Relaxed structures: K2Te3

In K2Te3, every Te atom was replaced by S or Se. Each began in the structure of K2Te3, and the atoms and the lattice relaxed within its symmetry.

K2Te3 (Pnma), relaxed in PBEsol (VASP):
{"group": "Pnma", "cell": {"a": 16.083, "b": 10.188, "c": 4.456}, "sites": [["K", "8d", 0.1242, 0.0291, 0.2373], ["Te", "4c", 0.0131, 0.25, 0.6827], ["Te", "4c", 0.1235, 0.75, 0.728], ["Te", "4c", 0.2407, 0.25, 0.8146]]}

K2Se3 (Pnma), relaxed in PBEsol (VASP):
{"group": "Pnma", "cell": {"a": 14.455, "b": 9.548, "c": 4.253}, "sites": [["K", "8d", 0.1227, 0.0309, 0.2108], ["Se", "4c", 0.0135, 0.25, 0.6777], ["Se", "4c", 0.122, 0.75, 0.6619], ["Se", "4c", 0.2464, 0.25, 0.8059]]}

K2Se3 (Pnma), held on the lattice of K2Te3, relaxed in PBEsol (VASP):
{"group": "Pnma", "cell": {"a": 16.078, "b": 10.189, "c": 4.456}, "sites": [["K", "8d", 0.1233, 0.0222, 0.2291], ["Se", "4c", 0.0008, 0.25, 0.6246], ["Se", "4c", 0.1194, 0.75, 0.7035], ["Se", "4c", 0.2399, 0.75, 0.3788]]}
